KRbBi2F8 (P2/m)

KRbBi2F8 was built from RbBiF4 (R-3m; itself made from SrF2 by substitution) by replacing 50% of the Rb by Cs in an ordered pattern, then replacing Cs by K.

Structure relaxed by PBEsol in a DFT program. Also run on that structure: the hybrid HSE06+D3(BJ)-ATM. Relaxed separately: the machine-learned potential SevenNet-0+D3(BJ).

Computing times, on virtual CPUs of a shared Intel Xeon (Granite Rapids) server
Method | k-points | One run
PBEsol | 6×4×3 | 1.9 min on 1 CPU
r2SCAN | 6×4×3 | 2 min on 1 CPU
HSE06+D3(BJ)-ATM | 3×2×2 | 3.5 min on 2 CPUs
SevenNet-0+D3(BJ) | n/a | under 1 s on 1 CPU
One run is the wall time to compute the 12-atom cell from scratch, at fixed geometry with those k-points, plus any analysis of its bands, orbitals and charges, which differs between methods.

The HSE06+D3(BJ)-ATM k-mesh misses a band edge, which was reached by a step of 0.17 eV along the PBEsol bands. Spin-orbit coupling is left out of the properties listed below, though the crystal holds Bi.

The crystal is monoclinic (P2/m). Its primitive cell in extended XYZ format, in Å:
12
Lattice="0 0 -4.1441 2.2113 -6.8358 0 -7.4985 0.1014 0" pbc="T T T"
F -2.312 -5.773 0
F -3.491 -2.388 -2.072
F -5.897 -0.561 -2.072
F -4.74 -4.13 0
F 0.61 -6.173 -2.072
F -0.547 -2.604 0
F -2.975 -0.962 0
F -1.796 -4.347 -2.072
K 0 0 0
Rb 1.106 -3.418 -2.072
Bi -3.749 0.051 -2.072
Bi -2.644 -3.367 0

Property | Method and value
Band gap (eV) | PBEsol gives 4.63, HSE06+D3(BJ)-ATM gives 6.13
Formation energy (eV/atom) | PBEsol gives −2.577, SevenNet-0+D3(BJ) gives −2.620
Volume per atom (Å³) | PBEsol gives 17.62, SevenNet-0+D3(BJ) gives 17.79
Mean static permittivity | PBEsol gives 36.4
Bulk modulus (GPa) | PBEsol gives 47, SevenNet-0+D3(BJ) gives 46

In PBEsol the gap is direct; the valence edge is mainly F p and Bi s; the conduction edge is mainly Bi p.

At 0 K, PBEsol finds no imaginary vibration at the zone centre.